Relaxed structures: ScInGa2O6

Biaxial strain was applied to ScInGa2O6 in the (0001) plane. Positive strain is tensile. The atoms and the rest of the lattice relaxed, so that the only stress is the imposed one.

ScInGa2O6 (R3), -1.5% biaxial strain in the (0001) plane, relaxed in r2SCAN (VASP):
{"group": "R3", "cell": {"a": 5.147, "c": 13.992}, "sites": [["Ga", "3a", 0, 0, 0.3519], ["Ga", "3a", 0, 0, 0.854], ["In", "3a", 0, 0, 0.1384], ["O", "9b", 0.0453, 0.6956, 0.9198], ["O", "9b", 0.0571, 0.3537, 0.4183], ["Sc", "3a", 0, 0, 0.6414]]}

ScInGa2O6 (R3), -1.5% biaxial strain in the (0001) plane, relaxed in PBEsol (VASP):
{"group": "R3", "cell": {"a": 5.142, "c": 13.978}, "sites": [["Ga", "3a", 0, 0, 0.3526], ["Ga", "3a", 0, 0, 0.8546], ["In", "3a", 0, 0, 0.1385], ["O", "9b", 0.044, 0.6938, 0.9198], ["O", "9b", 0.0576, 0.3551, 0.4179], ["Sc", "3a", 0, 0, 0.6413]]}

ScInGa2O6 (R3), -0.75% biaxial strain in the (0001) plane, relaxed in r2SCAN (VASP):
{"group": "R3", "cell": {"a": 5.186, "c": 13.898}, "sites": [["Ga", "3a", 0, 0, 0.3524], ["Ga", "3a", 0, 0, 0.8546], ["In", "3a", 0, 0, 0.1378], ["O", "9b", 0.0456, 0.6956, 0.9199], ["O", "9b", 0.057, 0.354, 0.4182], ["Sc", "3a", 0, 0, 0.6409]]}

ScInGa2O6 (R3), -0.75% biaxial strain in the (0001) plane, relaxed in PBEsol (VASP):
{"group": "R3", "cell": {"a": 5.182, "c": 13.88}, "sites": [["Ga", "3a", 0, 0, 0.1448], ["Ga", "3a", 0, 0, 0.6469], ["In", "3a", 0, 0, 0.8621], ["O", "9b", 0.0171, 0.6396, 0.4135], ["O", "9b", 0.0221, 0.3908, 0.9154], ["Sc", "3a", 0, 0, 0.3593]]}

ScInGa2O6 (R3), +0.75% biaxial strain in the (0001) plane, relaxed in r2SCAN (VASP):
{"group": "R3", "cell": {"a": 5.265, "c": 13.715}, "sites": [["Ga", "3a", 0, 0, 0.1442], ["Ga", "3a", 0, 0, 0.6465], ["In", "3a", 0, 0, 0.8632], ["O", "9b", 0.017, 0.6379, 0.4134], ["O", "9b", 0.0214, 0.39, 0.9152], ["Sc", "3a", 0, 0, 0.3601]]}

ScInGa2O6 (R3), +1.5% biaxial strain in the (0001) plane, relaxed in r2SCAN (VASP):
{"group": "R3", "cell": {"a": 5.304, "c": 13.628}, "sites": [["Ga", "3a", 0, 0, 0.3539], ["Ga", "3a", 0, 0, 0.8564], ["In", "3a", 0, 0, 0.1362], ["O", "9b", 0.0459, 0.6954, 0.9199], ["O", "9b", 0.0564, 0.3549, 0.4181], ["Sc", "3a", 0, 0, 0.6395]]}

ScInGa2O6 (R3), +1.5% biaxial strain in the (0001) plane, other dimensions held, relaxed in r2SCAN (VASP):
{"group": "R3", "cell": {"a": 5.304, "c": 13.809}, "sites": [["Ga", "3a", 0, 0, 0.354], ["Ga", "3a", 0, 0, 0.8563], ["In", "3a", 0, 0, 0.1376], ["O", "9b", 0.0449, 0.6946, 0.9195], ["O", "9b", 0.0556, 0.3548, 0.4177], ["Sc", "3a", 0, 0, 0.6407]]}

ScInGa2O6 (R3), +1.5% biaxial strain in the (0001) plane, other dimensions held, relaxed in PBEsol (VASP):
{"group": "R3", "cell": {"a": 5.299, "c": 13.784}, "sites": [["Ga", "3a", 0, 0, 0.1431], ["Ga", "3a", 0, 0, 0.6454], ["In", "3a", 0, 0, 0.8623], ["O", "9b", 0.0174, 0.6407, 0.4139], ["O", "9b", 0.0229, 0.3893, 0.916], ["Sc", "3a", 0, 0, 0.3595]]}
